Relaxed structures: ScGe2SbTe5

Biaxial strain was applied to ScGe2SbTe5 in the (0001) plane. Positive strain is tensile. Indices refer to the conventional cell of the ordered crystal (P3m1). The atoms and the rest of the lattice relaxed, so that the only stress is the imposed one.

ScGe2SbTe5 (P3m1), -1% biaxial strain in the (0001) plane, relaxed in rev-vdW-DF2 (VASP):
{"group": "P3m1", "cell": {"a": 4.172, "c": 17.2}, "sites": [["Ge", "1b", "1/3", "2/3", 0.1033], ["Ge", "1c", "2/3", "1/3", 0.8986], ["Sb", "1a", 0, 0, 0.3242], ["Sc", "1a", 0, 0, 0.6821], ["Te", "1a", 0, 0, 0.993], ["Te", "1b", "1/3", "2/3", 0.4248], ["Te", "1b", "1/3", "2/3", 0.7866], ["Te", "1c", "2/3", "1/3", 0.1967], ["Te", "1c", "2/3", "1/3", 0.5905]]}

ScGe2SbTe5 (P3m1), -2% biaxial strain in the (0001) plane, relaxed in rev-vdW-DF2 (VASP):
{"group": "P3m1", "cell": {"a": 4.13, "c": 17.336}, "sites": [["Ge", "1b", "1/3", "2/3", 0.1032], ["Ge", "1c", "2/3", "1/3", 0.8984], ["Sb", "1a", 0, 0, 0.3245], ["Sc", "1a", 0, 0, 0.6822], ["Te", "1a", 0, 0, 0.9929], ["Te", "1b", "1/3", "2/3", 0.4253], ["Te", "1b", "1/3", "2/3", 0.7867], ["Te", "1c", "2/3", "1/3", 0.1967], ["Te", "1c", "2/3", "1/3", 0.5901]]}

ScGe2SbTe5 (P3m1), -3% biaxial strain in the (0001) plane, other dimensions held, relaxed in rev-vdW-DF2 (VASP):
{"group": "P3m1", "cell": {"a": 4.087, "c": 17.063}, "sites": [["Ge", "1b", "1/3", "2/3", 0.1035], ["Ge", "1c", "2/3", "1/3", 0.8979], ["Sb", "1a", 0, 0, 0.326], ["Sc", "1a", 0, 0, 0.6808], ["Te", "1a", 0, 0, 0.993], ["Te", "1b", "1/3", "2/3", 0.4285], ["Te", "1b", "1/3", "2/3", 0.7858], ["Te", "1c", "2/3", "1/3", 0.1976], ["Te", "1c", "2/3", "1/3", 0.5868]]}
